Relaxed structures from a DFT study of Nb on B's site in BN (P63/mmc)

They can include metastable forms and reference structures, such as a clean host or a free molecule. Learned potentials proposed many of the starting structures, and made any amorphous part.

A periodic cell (B99N100Nb, atomic moments summing to 1.5 μB), relaxed in r2SCAN+rVV10:
200
Lattice="12.5026 0 0 6.2513 10.8276 0 0 0 13.0573" pbc="T T T"
N 3.782 0.717 1.522
N 8.714 0.717 1.517
N 11.236 5.086 1.521
N 13.762 5.085 1.518
B 12.499 5.789 1.53
B 16.244 7.929 1.549
N 8.77 9.357 1.523
N 16.229 9.358 1.514
B 10.01 10.1 1.533
B 14.988 10.1 1.526
N 6.248 0.72 1.562
B 2.537 1.431 1.602
B 5.011 1.446 1.557
B 7.485 1.446 1.555
B 9.959 1.431 1.604
N 2.501 2.891 1.623
N 5.001 2.89 1.593
N 7.495 2.89 1.594
N 9.995 2.891 1.628
B 3.749 3.611 1.599
B 6.248 3.612 1.606
B 8.746 3.611 1.603
B 11.24 3.651 1.605
B 13.758 3.65 1.603
N 3.75 5.056 1.589
N 6.247 5.054 1.622
N 8.745 5.056 1.595
B 4.999 5.775 1.603
B 7.496 5.774 1.606
B 9.991 5.786 1.556
B 15.007 5.786 1.551
N 4.997 7.215 1.589
N 7.498 7.215 1.593
N 10 7.22 1.562
N 12.499 7.226 1.555
N 14.998 7.22 1.555
B 6.248 7.939 1.599
B 8.754 7.928 1.557
B 11.25 7.941 1.558
B 13.748 7.941 1.554
N 6.248 9.38 1.624
N 11.255 9.381 1.559
N 13.743 9.381 1.553
B 7.529 10.078 1.603
B 12.499 10.105 1.558
B 17.469 10.079 1.602
N 1.363 0.655 1.727
N 11.132 0.655 1.732
N 12.499 3.023 1.732
Nb 12.501 1.444 2.915
B 3.757 0.722 4.95
B 6.252 0.722 4.883
N 5.002 1.444 4.904
N 7.5 1.444 4.904
B 5.003 2.888 4.911
B 7.499 2.888 4.912
N 3.754 3.611 4.943
N 6.251 3.61 4.894
N 8.749 3.611 4.945
B 3.752 5.055 4.91
B 6.251 5.053 4.892
B 8.751 5.055 4.911
B 13.755 5.059 4.949
N 5.001 5.775 4.893
N 7.501 5.775 4.893
N 10.001 5.776 4.904
N 12.503 5.774 4.916
N 15.004 5.776 4.903
B 5 7.217 4.91
B 7.503 7.217 4.91
B 10.003 7.219 4.883
B 12.503 7.22 4.873
B 15.003 7.219 4.882
N 6.251 7.937 4.943
N 8.752 7.939 4.904
N 11.252 7.941 4.867
N 13.753 7.941 4.866
N 16.253 7.939 4.903
B 8.756 9.379 4.949
B 11.253 9.384 4.873
B 13.753 9.384 4.873
B 16.25 9.379 4.949
N 10.002 10.106 4.916
N 12.503 10.106 4.867
N 15.004 10.107 4.916
B 8.746 0.722 4.95
N 2.509 1.448 5.045
N 9.994 1.448 5.047
B 2.511 2.894 5.022
B 9.991 2.894 5.024
N 11.245 3.615 5.046
N 13.76 3.615 5.045
B 11.25 5.059 4.95
B 6.252 9.372 5.022
N 7.503 10.097 5.044
N 17.503 10.097 5.045
B 1.271 0.711 5.105
B 11.232 0.711 5.106
B 12.503 2.911 5.106
N 12.503 1.444 5.209
N 1.249 0.725 8.221
N 3.75 0.725 8.184
N 6.25 0.725 8.16
N 8.75 0.724 8.185
N 11.25 0.725 8.222
B 2.5 1.447 8.208
B 5 1.446 8.172
B 7.5 1.446 8.172
B 9.999 1.446 8.209
B 12.501 1.447 8.232
N 2.499 2.89 8.201
N 5 2.89 8.168
N 7.5 2.89 8.169
N 10 2.89 8.203
N 12.501 2.891 8.223
B 3.75 3.612 8.181
B 6.25 3.612 8.165
B 8.75 3.612 8.182
B 11.25 3.613 8.209
B 13.752 3.613 8.209
N 3.749 5.056 8.168
N 6.25 5.056 8.16
N 8.75 5.056 8.169
N 11.251 5.056 8.186
N 13.751 5.056 8.185
B 4.999 5.777 8.164
B 7.5 5.777 8.165
B 10 5.778 8.173
B 12.501 5.778 8.179
B 15.002 5.778 8.172
N 4.999 7.221 8.167
N 7.5 7.221 8.168
N 10 7.222 8.161
N 12.501 7.222 8.157
N 15.001 7.221 8.16
B 6.25 7.942 8.179
B 8.75 7.943 8.171
B 11.251 7.943 8.158
B 13.751 7.943 8.158
B 16.251 7.942 8.171
N 6.25 9.386 8.2
N 8.751 9.387 8.183
N 11.251 9.387 8.156
N 13.751 9.387 8.156
N 16.252 9.386 8.183
B 7.5 10.108 8.207
B 10.001 10.108 8.176
B 12.501 10.108 8.157
B 15.001 10.108 8.177
B 17.502 10.108 8.207
B 3.751 0.722 11.419
B 6.252 0.722 11.4
B 8.753 0.722 11.418
N 2.501 1.443 11.439
N 5.002 1.443 11.405
N 7.502 1.443 11.405
N 10.003 1.443 11.439
B 2.501 2.887 11.435
B 5.002 2.887 11.414
B 7.502 2.887 11.414
B 10.003 2.887 11.437
N 3.752 3.609 11.419
N 6.252 3.609 11.412
N 8.752 3.609 11.421
N 11.253 3.609 11.439
N 13.754 3.609 11.438
B 3.752 5.052 11.412
B 6.252 5.052 11.413
B 8.752 5.052 11.415
B 11.253 5.052 11.418
B 13.754 5.052 11.416
N 5.002 5.774 11.409
N 7.502 5.774 11.412
N 10.002 5.774 11.405
N 12.503 5.774 11.403
N 15.004 5.774 11.402
B 5.002 7.218 11.411
B 7.502 7.218 11.414
B 10.002 7.218 11.4
B 12.503 7.218 11.392
B 15.004 7.218 11.396
N 6.252 7.939 11.419
N 8.752 7.939 11.405
N 11.253 7.94 11.39
N 13.754 7.94 11.388
N 16.254 7.939 11.402
B 6.252 9.384 11.435
B 8.752 9.384 11.418
B 11.253 9.384 11.394
B 13.754 9.384 11.392
B 16.255 9.384 11.416
N 7.502 10.105 11.438
N 10.003 10.105 11.404
N 12.503 10.105 11.39
N 15.004 10.105 11.402
N 17.504 10.105 11.437
B 1.249 0.722 11.454
B 11.255 0.722 11.453
N 12.503 1.443 11.452
B 12.503 2.885 11.453

A periodic cell (B99N100Nb, charge -2), relaxed in r2SCAN+rVV10:
200
Lattice="12.5026 0 0 6.2513 10.8276 0 0 0 13.0573" pbc="T T T"
Nb 12.506 1.442 0.165
N 11.125 0.652 1.438
N 12.501 3.038 1.43
N 1.366 0.656 1.472
B 2.523 1.425 1.623
B 9.973 1.424 1.609
N 2.502 2.894 1.618
N 9.996 2.893 1.605
B 11.256 3.647 1.607
B 13.745 3.647 1.613
N 6.248 9.381 1.615
B 7.529 10.097 1.621
B 17.468 10.096 1.615
N 6.249 0.722 1.739
B 5.008 1.446 1.73
B 7.49 1.445 1.733
N 5.002 2.892 1.694
N 7.496 2.891 1.691
B 3.742 3.609 1.67
B 6.249 3.612 1.677
B 8.756 3.608 1.662
N 3.751 5.058 1.701
N 6.249 5.056 1.664
N 8.747 5.058 1.69
B 4.998 5.777 1.683
B 7.499 5.777 1.676
B 9.996 5.786 1.733
B 15.004 5.786 1.743
N 4.998 7.217 1.699
N 7.499 7.217 1.691
N 10.002 7.222 1.742
B 6.248 7.95 1.668
B 8.754 7.934 1.73
B 11.251 7.944 1.745
B 16.245 7.935 1.738
N 11.256 9.383 1.749
B 12.5 10.107 1.744
N 3.782 0.72 1.763
N 8.716 0.719 1.77
N 11.238 5.088 1.769
N 13.763 5.087 1.773
B 12.5 5.787 1.762
N 12.5 7.229 1.758
N 14.998 7.222 1.754
B 13.749 7.944 1.753
N 8.77 9.359 1.763
N 13.744 9.383 1.757
N 16.23 9.36 1.773
B 10.007 10.104 1.753
B 14.993 10.104 1.762
B 1.248 0.726 4.865
B 3.749 0.725 4.909
B 6.252 0.725 4.934
B 8.754 0.725 4.91
B 11.255 0.726 4.866
N 2.501 1.446 4.889
N 5.001 1.446 4.93
N 7.502 1.446 4.93
N 10.002 1.446 4.889
N 12.503 1.446 4.865
B 2.499 2.889 4.89
B 5.001 2.89 4.919
B 7.503 2.89 4.918
B 10.004 2.889 4.888
B 12.503 2.887 4.866
N 3.751 3.612 4.916
N 6.252 3.612 4.926
N 8.752 3.612 4.913
N 11.252 3.611 4.889
N 13.753 3.611 4.891
B 3.751 5.055 4.922
B 6.252 5.055 4.922
B 8.752 5.055 4.918
B 11.253 5.053 4.91
B 13.753 5.053 4.912
N 5.001 5.777 4.928
N 7.502 5.777 4.926
N 10.002 5.777 4.93
N 12.503 5.777 4.931
N 15.004 5.777 4.933
B 5.002 7.221 4.921
B 7.501 7.221 4.919
B 10.002 7.22 4.934
B 12.503 7.22 4.942
B 15.004 7.22 4.937
N 6.252 7.942 4.915
N 8.752 7.942 4.929
N 11.252 7.942 4.946
N 13.753 7.942 4.949
N 16.254 7.942 4.933
B 6.252 9.388 4.889
B 8.75 9.387 4.909
B 11.252 9.387 4.94
B 13.754 9.387 4.941
B 16.255 9.388 4.911
N 7.502 10.108 4.889
N 10.002 10.108 4.928
N 12.503 10.108 4.946
N 15.003 10.108 4.931
N 17.504 10.108 4.89
N 1.249 0.721 8.121
N 3.75 0.72 8.144
N 8.748 0.721 8.144
N 11.248 0.721 8.121
B 2.496 1.442 8.146
B 10.002 1.442 8.147
B 12.5 1.444 8.146
N 2.498 2.887 8.141
N 9.999 2.887 8.14
N 12.5 2.889 8.121
B 11.251 3.608 8.146
B 13.748 3.608 8.148
N 11.25 5.055 8.145
N 13.75 5.054 8.146
N 6.248 9.383 8.141
N 8.75 9.383 8.144
N 16.249 9.383 8.144
B 7.498 10.108 8.146
B 17.501 10.108 8.148
N 6.249 0.721 8.16
B 4.997 1.442 8.161
B 7.5 1.442 8.16
N 4.998 2.887 8.16
N 7.499 2.887 8.159
B 3.746 3.608 8.161
B 6.248 3.608 8.167
B 8.751 3.608 8.159
N 3.748 5.053 8.161
N 6.249 5.053 8.167
N 8.75 5.053 8.159
B 4.998 5.775 8.168
B 7.5 5.775 8.167
B 10.001 5.774 8.161
B 12.5 5.774 8.156
B 14.999 5.774 8.162
N 4.998 7.218 8.161
N 7.499 7.218 8.16
N 10 7.218 8.161
N 12.5 7.219 8.163
N 15 7.219 8.162
B 6.249 7.942 8.16
B 8.75 7.942 8.161
B 11.25 7.94 8.167
B 13.749 7.94 8.167
B 16.25 7.942 8.161
N 11.25 9.383 8.161
N 13.749 9.383 8.161
B 9.999 10.105 8.155
B 12.499 10.105 8.166
B 15 10.106 8.155
N 12.5 1.445 10.972
B 11.268 0.733 11.349
N 2.522 1.459 11.284
N 9.978 1.458 11.29
B 2.512 2.895 11.309
B 9.989 2.895 11.312
B 12.502 2.869 11.345
N 11.228 3.622 11.291
N 13.774 3.623 11.288
B 6.25 9.371 11.31
N 7.499 10.08 11.286
N 17.502 10.081 11.289
B 1.232 0.733 11.354
B 3.744 0.734 11.375
B 6.25 0.726 11.442
B 8.756 0.733 11.379
N 5.005 1.448 11.415
N 7.495 1.448 11.418
B 5.002 2.89 11.411
B 7.498 2.89 11.412
N 3.762 3.618 11.369
N 6.25 3.613 11.434
N 8.737 3.618 11.369
B 11.245 5.044 11.381
B 13.757 5.044 11.381
B 3.752 5.056 11.415
B 6.25 5.054 11.439
B 8.748 5.056 11.412
N 5.001 5.775 11.437
N 7.498 5.774 11.435
N 9.995 5.779 11.418
N 12.501 5.775 11.416
N 15.006 5.779 11.422
B 4.999 7.217 11.415
B 7.5 7.217 11.412
B 9.999 7.218 11.442
B 15.003 7.218 11.446
N 6.249 7.926 11.37
N 8.75 7.935 11.416
N 16.251 7.935 11.422
B 8.739 9.385 11.374
B 16.263 9.385 11.38
N 10 10.107 11.412
N 15.001 10.107 11.416
B 12.501 7.213 11.458
N 11.25 7.941 11.461
N 13.751 7.941 11.464
B 11.246 9.388 11.456
B 13.756 9.388 11.458
N 12.501 10.107 11.461

A periodic cell (B99N100Nb, charge -1, atomic moments summing to 0.7 μB), relaxed in r2SCAN+rVV10:
200
Lattice="12.5026 0 0 6.2513 10.8276 0 0 0 13.0573" pbc="T T T"
Nb 12.539 1.458 0.238
N 12.488 3.041 1.44
N 1.367 0.638 1.479
N 11.15 0.665 1.489
B 2.528 1.422 1.623
B 9.979 1.427 1.625
N 2.496 2.887 1.611
N 9.994 2.894 1.609
B 13.746 3.648 1.614
B 11.238 3.656 1.617
N 6.247 5.052 1.642
N 6.251 9.376 1.617
B 7.532 10.073 1.631
B 17.476 10.097 1.631
N 3.782 0.716 1.738
N 6.252 0.72 1.714
B 5.011 1.443 1.708
B 7.494 1.444 1.714
N 5 2.888 1.671
N 7.495 2.889 1.672
B 3.742 3.606 1.654
B 6.248 3.61 1.657
B 8.75 3.609 1.653
N 3.749 5.054 1.676
N 8.746 5.056 1.673
N 13.762 5.085 1.749
B 4.998 5.774 1.661
B 7.497 5.773 1.658
B 9.992 5.787 1.718
B 12.5 5.789 1.745
B 15.006 5.786 1.721
N 4.998 7.214 1.679
N 7.5 7.213 1.673
N 10.003 7.22 1.718
N 12.502 7.228 1.732
N 15.001 7.222 1.729
B 6.248 7.941 1.657
B 8.756 7.927 1.713
B 11.253 7.942 1.722
B 13.752 7.944 1.73
B 16.248 7.936 1.723
N 8.775 9.352 1.747
N 11.259 9.381 1.721
N 13.748 9.383 1.732
B 10.011 10.098 1.734
B 12.504 10.105 1.72
B 14.997 10.104 1.746
N 8.723 0.719 1.754
N 11.236 5.091 1.756
N 16.236 9.363 1.758
B 1.249 0.723 4.861
B 3.75 0.722 4.898
B 6.252 0.722 4.922
B 8.754 0.722 4.904
B 11.255 0.723 4.864
N 2.501 1.443 4.878
N 5.002 1.444 4.915
N 7.502 1.444 4.919
N 10.002 1.444 4.886
N 12.503 1.443 4.863
B 2.5 2.886 4.88
B 5.001 2.887 4.906
B 7.503 2.887 4.908
B 10.004 2.886 4.884
B 12.503 2.884 4.863
N 3.751 3.609 4.901
N 6.252 3.609 4.912
N 8.752 3.609 4.903
N 11.253 3.609 4.882
N 13.753 3.609 4.881
B 3.751 5.052 4.908
B 6.252 5.053 4.909
B 8.752 5.052 4.908
B 11.253 5.051 4.901
B 13.753 5.051 4.902
N 5.002 5.774 4.914
N 7.502 5.774 4.913
N 10.002 5.774 4.918
N 12.503 5.774 4.918
N 15.004 5.774 4.919
B 5.002 7.219 4.911
B 7.502 7.218 4.909
B 10.002 7.218 4.922
B 12.503 7.217 4.929
B 15.004 7.218 4.925
N 6.252 7.94 4.905
N 8.752 7.939 4.917
N 11.253 7.94 4.932
N 13.753 7.94 4.935
N 16.254 7.94 4.922
B 6.251 9.385 4.885
B 8.751 9.384 4.9
B 11.252 9.384 4.927
B 13.754 9.384 4.93
B 16.255 9.385 4.906
N 7.502 10.105 4.881
N 10.002 10.105 4.916
N 12.503 10.105 4.933
N 15.003 10.105 4.923
N 17.504 10.105 4.887
N 1.251 0.719 8.09
N 3.751 0.719 8.123
N 8.751 0.719 8.145
N 11.251 0.719 8.106
B 2.5 1.441 8.104
B 5.001 1.441 8.142
B 10.003 1.44 8.134
B 12.5 1.441 8.101
N 2.5 2.885 8.106
N 5.001 2.885 8.143
N 10.002 2.885 8.127
N 12.502 2.886 8.091
B 3.75 3.607 8.132
B 8.752 3.606 8.147
B 11.251 3.607 8.115
B 13.751 3.607 8.106
N 3.75 5.051 8.143
N 8.752 5.051 8.149
N 11.252 5.052 8.128
N 13.753 5.051 8.123
B 10.002 5.772 8.146
B 12.502 5.773 8.136
B 15.002 5.773 8.141
N 7.502 7.216 8.149
B 6.251 7.939 8.146
B 8.752 7.939 8.145
N 6.251 9.382 8.126
N 8.752 9.381 8.127
N 16.252 9.382 8.144
B 7.5 10.104 8.114
B 10.002 10.103 8.135
B 17.502 10.105 8.134
N 6.251 0.719 8.154
B 7.502 1.441 8.155
N 7.501 2.885 8.153
B 6.251 3.607 8.154
N 6.251 5.051 8.156
B 5.001 5.773 8.153
B 7.502 5.773 8.155
N 5 7.216 8.152
N 10.002 7.216 8.151
N 12.502 7.216 8.153
N 15.002 7.216 8.154
B 11.252 7.938 8.155
B 13.752 7.939 8.159
B 16.253 7.939 8.154
N 11.252 9.381 8.153
N 13.752 9.382 8.161
B 12.502 10.103 8.159
B 15.003 10.104 8.153
N 12.508 1.448 11.031
B 1.262 0.724 11.194
N 2.518 1.453 11.235
B 12.51 2.897 11.196
N 13.769 3.62 11.236
N 9.983 1.456 11.345
B 2.515 2.897 11.266
B 9.989 2.885 11.322
N 11.244 3.614 11.274
B 6.242 9.374 11.316
N 7.502 10.096 11.269
N 17.504 10.083 11.337
B 3.756 0.725 11.351
B 6.253 0.724 11.438
B 8.757 0.73 11.406
N 5.003 1.446 11.408
N 7.496 1.447 11.421
B 5.004 2.889 11.401
B 7.5 2.888 11.411
N 3.758 3.614 11.359
N 6.25 3.611 11.425
N 8.744 3.615 11.371
B 11.25 5.05 11.368
B 3.753 5.056 11.403
B 6.252 5.053 11.426
B 8.75 5.054 11.406
B 13.758 5.056 11.354
N 5.002 5.774 11.426
N 7.501 5.775 11.423
N 10.001 5.776 11.416
N 12.503 5.774 11.395
N 15.006 5.776 11.41
B 5 7.217 11.41
B 7.501 7.217 11.404
B 10.002 7.219 11.438
B 12.504 7.218 11.447
B 15.005 7.22 11.44
N 6.252 7.931 11.368
N 8.752 7.939 11.414
N 16.253 7.934 11.421
B 8.748 9.384 11.363
B 11.252 9.386 11.445
B 16.262 9.384 11.403
N 10.002 10.108 11.392
N 15.003 10.106 11.443
B 11.269 0.73 11.47
N 11.252 7.941 11.455
N 13.753 7.94 11.459
B 13.759 9.388 11.463
N 12.502 10.107 11.458

A periodic cell (B99N100Nb, charge +1, atomic moments summing to 0.8 μB), relaxed in r2SCAN+rVV10:
200
Lattice="12.5026 0 0 6.2513 10.8276 0 0 0 13.0573" pbc="T T T"
N 3.775 0.718 1.545
N 8.72 0.718 1.539
N 11.237 5.087 1.539
N 13.762 5.089 1.536
B 12.499 5.794 1.547
N 16.227 9.355 1.546
B 14.986 10.098 1.55
N 6.247 0.721 1.585
B 2.54 1.44 1.584
B 5.011 1.447 1.573
B 7.484 1.446 1.57
B 9.954 1.44 1.583
N 2.499 2.893 1.609
N 5 2.89 1.603
N 7.496 2.889 1.602
N 9.998 2.892 1.605
B 3.755 3.615 1.598
B 6.248 3.612 1.614
B 8.741 3.614 1.597
B 11.226 3.662 1.597
B 13.774 3.665 1.599
N 3.751 5.056 1.6
N 6.248 5.052 1.633
N 8.746 5.055 1.603
B 5.001 5.772 1.616
B 7.495 5.772 1.618
B 9.987 5.789 1.57
B 15.011 5.79 1.565
N 4.998 7.214 1.611
N 7.498 7.214 1.616
N 10 7.22 1.584
N 12.499 7.227 1.579
N 14.998 7.22 1.578
B 6.247 7.928 1.62
B 8.754 7.924 1.581
B 11.249 7.943 1.581
B 13.748 7.943 1.577
B 16.243 7.923 1.573
N 6.247 9.379 1.646
N 8.769 9.356 1.554
N 11.253 9.383 1.585
N 13.743 9.382 1.58
B 7.53 10.06 1.608
B 10.01 10.099 1.557
B 12.498 10.106 1.581
B 17.465 10.056 1.61
N 1.351 0.655 1.695
N 11.14 0.65 1.712
N 12.501 3.033 1.758
Nb 12.497 1.44 2.819
B 6.251 0.721 4.9
N 5.001 1.444 4.914
N 7.501 1.444 4.915
B 5.004 2.888 4.922
B 7.499 2.888 4.923
N 6.251 3.609 4.905
B 3.752 5.056 4.928
B 6.251 5.053 4.909
B 8.751 5.056 4.929
N 5.001 5.775 4.909
N 7.502 5.775 4.909
N 10.003 5.775 4.925
N 12.503 5.776 4.946
N 15.003 5.776 4.924
B 4.999 7.216 4.931
B 7.503 7.216 4.931
B 10.004 7.22 4.907
B 12.503 7.223 4.902
B 15.001 7.22 4.906
N 8.752 7.94 4.923
N 11.252 7.941 4.891
N 13.753 7.941 4.89
N 16.253 7.94 4.922
B 11.255 9.384 4.896
B 13.751 9.384 4.897
N 10.002 10.106 4.931
N 12.503 10.106 4.887
N 15.003 10.107 4.932
B 3.761 0.719 4.959
B 8.741 0.718 4.962
N 2.504 1.446 5.038
N 9.999 1.445 5.044
B 2.512 2.893 5.035
B 9.991 2.894 5.037
N 3.751 3.61 4.95
N 8.752 3.61 4.951
B 11.251 5.066 4.98
B 13.755 5.066 4.981
N 6.251 7.939 4.958
B 6.252 9.371 5.039
B 8.76 9.377 4.968
B 16.245 9.377 4.971
B 1.279 0.705 5.12
B 11.222 0.704 5.135
N 12.501 1.446 5.121
N 11.251 3.612 5.069
N 13.754 3.613 5.07
N 7.503 10.101 5.052
N 17.502 10.101 5.058
B 12.503 2.926 5.171
N 1.25 0.722 8.214
N 3.751 0.722 8.193
N 6.252 0.722 8.174
N 8.752 0.722 8.193
N 11.253 0.722 8.213
B 2.503 1.444 8.214
B 5.002 1.444 8.186
B 7.501 1.444 8.186
B 10 1.444 8.214
B 12.503 1.443 8.231
N 2.501 2.888 8.206
N 5.001 2.888 8.181
N 7.502 2.888 8.182
N 10.002 2.888 8.207
N 12.503 2.887 8.212
B 3.753 3.61 8.194
B 6.251 3.61 8.18
B 8.75 3.61 8.195
B 11.251 3.611 8.216
B 13.755 3.611 8.215
N 3.751 5.053 8.182
N 6.252 5.053 8.175
N 8.752 5.053 8.184
N 11.252 5.053 8.196
N 13.753 5.053 8.195
B 5.002 5.775 8.181
B 7.501 5.775 8.182
B 10.001 5.776 8.189
B 12.503 5.776 8.193
B 15.004 5.775 8.188
N 5.001 7.218 8.182
N 7.502 7.218 8.183
N 10.002 7.218 8.178
N 12.503 7.218 8.173
N 15.003 7.218 8.176
B 6.251 7.939 8.195
B 8.752 7.939 8.188
B 11.252 7.94 8.176
B 13.753 7.94 8.175
B 16.253 7.939 8.187
N 6.252 9.384 8.207
N 8.752 9.384 8.195
N 11.253 9.384 8.172
N 13.753 9.384 8.171
N 16.253 9.384 8.194
B 7.502 10.104 8.214
B 10.003 10.105 8.191
B 12.503 10.106 8.174
B 15.002 10.105 8.19
B 17.503 10.103 8.214
B 3.752 0.721 11.427
B 6.252 0.721 11.414
B 8.752 0.722 11.426
N 2.501 1.443 11.445
N 5.002 1.443 11.421
N 7.502 1.443 11.42
N 10.003 1.443 11.444
B 2.502 2.887 11.438
B 5.002 2.887 11.423
B 7.502 2.887 11.424
B 10.002 2.887 11.439
B 12.503 2.885 11.448
N 3.751 3.609 11.43
N 6.252 3.609 11.425
N 8.752 3.609 11.431
N 11.253 3.609 11.445
N 13.753 3.609 11.444
B 3.752 5.053 11.422
B 6.252 5.053 11.425
B 8.752 5.053 11.425
B 11.253 5.053 11.426
B 13.754 5.053 11.424
N 5.002 5.774 11.425
N 7.502 5.774 11.427
N 10.003 5.774 11.421
N 12.503 5.774 11.417
N 15.004 5.774 11.417
B 5.002 7.218 11.424
B 7.502 7.218 11.427
B 10.003 7.218 11.415
B 12.503 7.218 11.408
B 15.004 7.218 11.411
N 6.252 7.94 11.434
N 8.752 7.94 11.424
N 11.253 7.94 11.41
N 13.754 7.94 11.407
N 16.254 7.94 11.419
B 6.252 9.383 11.44
B 8.753 9.383 11.429
B 11.253 9.383 11.411
B 13.753 9.383 11.408
B 16.254 9.383 11.426
N 7.502 10.105 11.447
N 10.003 10.105 11.421
N 12.503 10.105 11.41
N 15.004 10.105 11.418
N 17.504 10.105 11.446
B 1.25 0.722 11.452
B 11.254 0.722 11.45
N 12.503 1.443 11.45

A periodic cell (B47N48Nb, charge +2), relaxed in HSE06:
96
Lattice="3.7508 -6.4965 6.5286 -7.5016 0 6.5286 -5.001 -8.662 0" pbc="T T T"
N -3.748 -3.583 1.522
B -2.496 -2.892 1.53
N -2.523 -1.462 1.518
B -3.71 -9.462 1.596
B -2.415 -7.217 1.599
N -2.498 -5.776 1.602
B -3.712 -4.993 1.576
B -1.234 -5.05 1.596
N -1.249 -3.612 1.578
B 0.005 -2.905 1.594
N 0.001 -1.448 1.598
B -1.283 -0.788 1.569
N -6.388 -8.011 1.701
N -3.616 -8.02 1.727
N -5.009 -5.624 1.71
Nb -5.006 -7.221 2.659
B -3.749 -12.274 4.891
N -2.499 -11.551 4.894
N -5.001 -11.549 4.909
B -7.514 -10.111 4.92
B -2.487 -10.116 4.915
N -8.753 -9.383 4.896
N -1.248 -9.385 4.888
B -8.767 -7.944 4.916
B -1.235 -7.946 4.906
N -5 -7.218 4.899
N 0.002 -7.218 4.873
B 0.003 -5.776 4.883
N -1.251 -5.052 4.902
N 1.25 -5.052 4.88
B -6.255 -3.594 4.912
B -3.752 -3.595 4.92
B -1.251 -3.609 4.905
N -5.002 -2.886 4.893
N -2.502 -2.886 4.9
B -5.007 -1.44 4.88
B -5.001 -10.118 4.957
N -6.252 -9.385 4.962
N -3.748 -9.386 4.961
B -6.288 -7.96 5.02
B -3.713 -7.962 5.017
N -7.504 -7.218 4.962
N -2.497 -7.218 4.958
B -7.513 -5.767 4.953
B -2.49 -5.769 4.953
B -5.002 -5.731 5.019
N -3.75 -5.05 4.962
N -6.252 -5.05 4.96
B -3.84 -13.706 8.106
N -6.259 -12.27 8.14
N -3.762 -12.266 8.129
B -7.506 -11.553 8.15
B -5.025 -11.538 8.132
B -2.554 -11.479 8.11
N -9.974 -10.141 8.096
N -7.494 -10.112 8.142
N -5.007 -10.102 8.136
N -2.523 -10.067 8.075
B -8.731 -9.398 8.113
B -6.253 -9.382 8.146
B -3.774 -9.359 8.115
B -1.259 -9.364 8.07
N -8.709 -7.949 8.098
N -6.241 -7.94 8.136
N -3.76 -7.927 8.127
N -1.263 -7.934 8.092
B -7.473 -7.215 8.13
B -2.512 -7.211 8.126
B -0.022 -7.222 8.067
N -7.499 -5.775 8.145
N -2.518 -5.776 8.141
N -0.047 -5.777 8.072
B -1.286 -5.047 8.117
N -6.251 -3.614 8.146
B -4.989 -2.916 8.132
B -5.003 -7.209 8.159
N -5.008 -5.773 8.158
B -6.251 -5.053 8.159
B -3.759 -5.056 8.162
N -3.747 -3.621 8.153
B -7.506 -14.437 11.396
N -8.752 -13.715 11.395
N -6.253 -13.715 11.421
B -8.749 -12.276 11.4
B -6.254 -12.272 11.413
N -7.5 -11.551 11.405
N -5 -11.549 11.429
B -7.496 -10.109 11.397
B -5.001 -10.103 11.405
N -6.249 -9.384 11.388
N -3.751 -9.382 11.407
B -6.248 -7.941 11.388
B -3.752 -7.937 11.392
N -5.001 -7.217 11.392
N -2.501 -7.217 11.4
B -5 -5.774 11.391

A periodic cell (B47N48Nb, charge +1, net moment 1 μB), relaxed in HSE06:
96
Lattice="3.7508 -6.4965 6.5286 -7.5016 0 6.5286 -5.001 -8.662 0" pbc="T T T"
N -3.749 -3.582 1.502
B -2.501 -2.888 1.516
N -2.522 -1.462 1.501
B -3.709 -9.443 1.588
N -6.361 -8.004 1.646
B -2.451 -7.23 1.57
N -2.505 -5.776 1.586
B -1.25 -5.054 1.588
B -3.737 -5.004 1.567
N -1.252 -3.612 1.573
B 0 -2.897 1.601
N 0 -1.449 1.611
B -1.283 -0.761 1.563
N -3.635 -8.023 1.666
N -5.013 -5.627 1.715
Nb -5.002 -7.22 2.742
B -3.75 -12.274 4.893
N -2.5 -11.551 4.891
N -5.002 -11.549 4.915
B -7.511 -10.109 4.921
B -2.49 -10.115 4.915
N -8.753 -9.383 4.891
N -1.248 -9.386 4.881
B -8.764 -7.943 4.909
B -1.237 -7.946 4.898
N 0.001 -7.218 4.865
B 0.002 -5.774 4.88
N -1.253 -5.053 4.905
N 1.25 -5.053 4.875
B -6.255 -3.595 4.924
B -3.752 -3.597 4.93
B -1.251 -3.609 4.909
N -5.001 -2.886 4.902
N -2.501 -2.886 4.905
B -5.006 -1.44 4.879
B -5.001 -10.116 4.968
N -6.253 -9.387 4.977
N -3.748 -9.388 4.977
B -6.282 -7.957 5.034
B -3.717 -7.959 5.043
N -7.505 -7.217 4.966
N -4.999 -7.218 5.014
N -2.496 -7.218 4.962
B -7.51 -5.769 4.965
B -2.492 -5.77 4.963
N -6.251 -5.049 4.994
N -3.751 -5.049 4.992
B -5.001 -5.736 5.079
B -3.801 -13.717 8.09
N -6.255 -12.272 8.137
N -3.757 -12.263 8.131
B -7.5 -11.554 8.146
B -5.011 -11.544 8.135
B -2.533 -11.486 8.115
N -9.973 -10.147 8.085
N -7.494 -10.113 8.139
N -5.005 -10.101 8.139
N -2.525 -10.062 8.065
B -8.736 -9.398 8.103
B -6.251 -9.385 8.146
B -3.77 -9.358 8.113
B -1.259 -9.366 8.057
N -8.717 -7.95 8.083
N -6.245 -7.941 8.14
N -3.761 -7.923 8.129
N -1.261 -7.932 8.079
B -7.485 -7.218 8.125
B -2.508 -7.212 8.12
B -0.015 -7.218 8.053
N -7.504 -5.776 8.139
N -2.514 -5.775 8.136
N -0.036 -5.774 8.059
B -1.273 -5.051 8.111
N -6.253 -3.615 8.146
N -3.744 -3.623 8.149
B -4.989 -2.916 8.128
B -5.006 -7.21 8.158
N -5.009 -5.772 8.154
B -6.257 -5.054 8.155
B -3.756 -5.058 8.158
B -7.506 -14.436 11.397
N -8.752 -13.715 11.389
N -6.252 -13.714 11.411
B -8.75 -12.275 11.4
B -6.253 -12.271 11.409
N -7.5 -11.551 11.397
N -4.998 -11.55 11.429
B -7.496 -10.109 11.392
B -5.001 -10.104 11.405
N -6.249 -9.384 11.381
N -3.751 -9.382 11.408
B -6.248 -7.941 11.383
B -3.752 -7.937 11.39
N -5.001 -7.217 11.384
N -2.501 -7.217 11.394
B -4.999 -5.774 11.394
